Relaxed structures: CuInSe2

In CuInSe2, a fraction x of the Cu atoms was replaced by Ag. Every composition used one cell of 8 atoms with 2 of these sites, and the atoms and the lattice relaxed.

CuInSe2 (I-42d), relaxed in SOGGA (VASP):
{"group": "I-42d", "cell": {"a": 5.742, "c": 11.563}, "sites": [["Cu", "4a", 0, 0, 0], ["In", "4b", 0, 0, 0.5], ["Se", "8d", 0.2157, 0.75, 0.125]]}

CuInSe2 (I-42d), relaxed in rev-vdW-DF2 (VASP):
{"group": "I-42d", "cell": {"a": 5.831, "c": 11.745}, "sites": [["Cu", "4a", 0, 0, 0], ["In", "4b", 0, 0, 0.5], ["Se", "8d", 0.2177, 0.75, 0.125]]}

CuAgIn2Se4 (I-4), relaxed in SOGGA (VASP):
{"group": "I-4", "cell": {"a": 5.867, "c": 11.785}, "sites": [["Ag", "2c", 0, 0.5, 0.25], ["Cu", "2a", 0, 0, 0], ["In", "2b", 0, 0, 0.5], ["In", "2d", 0, 0.5, 0.75], ["Se", "8g", 0.2321, 0.7652, 0.1183]]}

CuAgIn2Se4 (I-4), relaxed in rev-vdW-DF2 (VASP):
{"group": "I-4", "cell": {"a": 5.961, "c": 11.957}, "sites": [["Ag", "2c", 0, 0.5, 0.25], ["Cu", "2a", 0, 0, 0], ["In", "2b", 0, 0, 0.5], ["In", "2d", 0, 0.5, 0.75], ["Se", "8g", 0.2342, 0.7654, 0.1183]]}

CuAgIn2Se4 (I-4), relaxed in r2SCAN+SOC (our DFT code):
{"group": "I-4", "cell": {"a": 5.944, "c": 11.882}, "sites": [["Ag", "2c", 0, 0.5, 0.25], ["Cu", "2a", 0, 0, 0], ["In", "2b", 0, 0, 0.5], ["In", "2d", 0, 0.5, 0.75], ["Se", "8g", 0.2338, 0.2381, 0.8822]]}

CuAgIn2Se4 (I-4), relaxed in r2SCAN0 (VASP):
{"group": "I-4", "cell": {"a": 5.958, "c": 11.813}, "sites": [["Ag", "2c", 0, 0.5, 0.25], ["Cu", "2a", 0, 0, 0], ["In", "2b", 0, 0, 0.5], ["In", "2d", 0, 0.5, 0.75], ["Se", "8g", 0.2354, 0.2445, 0.8816]]}

AgInSe2 (I-42d), relaxed in rev-vdW-DF2 (VASP):
{"group": "I-42d", "cell": {"a": 6.144, "c": 11.974}, "sites": [["Ag", "4a", 0, 0, 0], ["In", "4b", 0, 0, 0.5], ["Se", "8d", 0.2484, 0.75, 0.625]]}

AgInSe2 (I-42d), relaxed in r2SCAN0 (VASP):
{"group": "I-42d", "cell": {"a": 6.142, "c": 11.771}, "sites": [["Ag", "4a", 0, 0, 0], ["In", "4b", 0, 0, 0.5], ["Se", "8d", 0.239, 0.75, 0.625]]}
